Magnetic moments of TbFe4As2 (P42/mnm)

The starting structure is that of YNi4P2 (P42/mnm), with Y replaced by Tb, Ni replaced by Fe, and P replaced by As.

VASP relaxed the atoms and the lattice in PBE, with PBE PAW potentials (Fe_pv, As, Tb_3), a 520 eV cutoff, Gaussian smearing of 0.1 eV and 4×4×7 k-points along the computed cell's own vectors. The spins are collinear and spin–orbit coupling is left out, so no moment has an orbital part. An atom's moment is the part within a sphere round it, so the atoms' moments needn't add up to the cell's. In a test, such moments on V to Ni lay typically 0.2 to 0.4 μB from measured ordered moments. In a test, a search of spin orders like the one below ended with antiparallel spins for three in four known antiferromagnets, and with parallel ones for seven in eight ferromagnets.

Computing times, on virtual CPUs of a shared server
Method | k-points | Work | Runs | Total CPU time
PBE (VASP) | 4×4×7 | 1 cell of 14 atoms, relaxed | 8 | 5.6 h
A total includes any relaxation, mostly from another method's geometry, and further runs for band edges, spin states, other properties or references, whose cells and meshes can differ.

The 4f electrons of Tb are frozen in the core, as in Tb³⁺, so no computed moment includes theirs. By Hund's rules the free ion has 9 μB, from spin and orbit together, and a crystal's field can lower that. The PBE formation energy is against the pure elements, each relaxed by the same method, and has no fitted corrections. In a test on known compounds, such values lay typically 0.05 eV per atom from measured enthalpies, and over 0.18 in one case of ten. It doesn't show whether the crystal is stable against other compounds.

The crystal is tetragonal (P42/mnm). Its 14-atom cell in fractional coordinates:
a, b, c = 7.265, 7.265, 3.841 Å; α, β, γ = 90°, 90°, 90°
Fe 0.4113 0.1467 0.5
Fe 0.5887 0.8533 0.5
Fe 0.0887 0.6467 0
Fe 0.9113 0.3533 0
Fe 0.1467 0.4113 0.5
Fe 0.8533 0.5887 0.5
Fe 0.6467 0.0887 0
Fe 0.3533 0.9113 0
As 0.7152 0.2848 0.5
As 0.2848 0.7152 0.5
As 0.7848 0.7848 0
As 0.2152 0.2152 0
Tb 0 0 0.5
Tb 0.5 0.5 0

Spin moments in μB, without the 4f electrons of Tb, in the same order of atoms:
PBE: 1.93 1.93 1.93 1.93 1.93 1.93 1.93 1.93 −0.04 −0.04 −0.04 −0.04 −0.16 −0.16

Net spin moment of the 14-atom cell, without the 4f electrons of Tb: PBE gives 14.69 μB
Formation energy: PBE gives −0.429 eV/atom
Volume: PBE gives 14.48 Å³ per atom

In PBE the state given has parallel spins, and no gap or one of under 0.1 eV. Its spins started with sizes of 3 μB on Fe. The crystal was first relaxed from a start with parallel spins, and two other patterns of signs were then tried at that geometry. The first state is the one given. The nearest other had antiparallel spins that cancel, and lay 52 meV per atom of Fe above it. An order that wasn't tried may lie lower. The relaxation kept the symmetry of the atoms and their starting spins. Any distortions of under 0.02 Å were then averaged out.